ZnCd3S8 (R-3)

ZnCd3S8 was built from CdSe2 (Pa-3) by replacing 25% of the Cd by Zn in an ordered pattern, then replacing Se by S.

Method
VASP relaxed the cell in r2SCAN, with PBE PAW potentials (S, Zn, Cd), a 450 eV cutoff, Gaussian smearing of 0.02 eV. That geometry also served for the hybrid HSE06@PBE (GPAW) and PBEsol+U (VASP; U = 5 eV on Zn d). A copy was also relaxed with PBEsol (GPAW).

Computing times, on virtual CPUs of a shared Intel Xeon server
Method | k-points | One run
r2SCAN (VASP) | 4×4×4 | not given
PBEsol (GPAW) | 4×4×4 | 1.8 min on 2 CPUs
PBEsol+U (VASP) | 4×4×4 | not given
HSE06@PBE (GPAW) | 3×3×3 | 2 min on 4 CPUs
One run is the wall time to compute the 12-atom cell from scratch, at fixed geometry with those k-points, plus any analysis of its bands, orbitals and charges, which differs between methods.

The formation energy's elemental references include the S8 molecule.

Structure
The crystal is trigonal (R-3). Its primitive cell in extended XYZ format, in Å:
12
Lattice="6.2443 0.025 0.025 0.025 6.2443 -0.025 0.025 -0.025 6.2443" pbc="T T T"
S 0.633 5.637 2.502
S 5.566 2.612 0.575
S 2.585 0.679 5.721
S 3.683 3.685 3.813
S 5.662 0.608 3.742
S 0.729 3.633 5.669
S 3.71 5.566 0.523
S 2.612 2.56 2.431
Zn 3.135 3.135 0
Cd 3.135 0 3.135
Cd 0.025 3.11 3.11
Cd 0 0 0

Zn has 6 S at 2.55 Å; Cd has 6 S at 2.67 to 2.73 Å.

Stability
At 0 K, the machine-learned potential PET-OMat-S finds no imaginary vibration at the zone centre.

Properties
Property | Method and value
Band gap (eV) | r2SCAN gives 1.69, HSE06@PBE gives 2.21, PBEsol gives 1.14, PBEsol+U gives 1.20
Formation energy (eV/atom) | r2SCAN gives −0.492, PBEsol gives −0.395
Volume per atom (Å³) | r2SCAN gives 20.29, PBEsol gives 19.59
Harmonic-mean hole mass (m_e) | r2SCAN gives 0.50, PBEsol gives 0.45

In r2SCAN the gap is indirect; the valence edge is mainly S p; the conduction edge is mainly S p, Cd s and S s.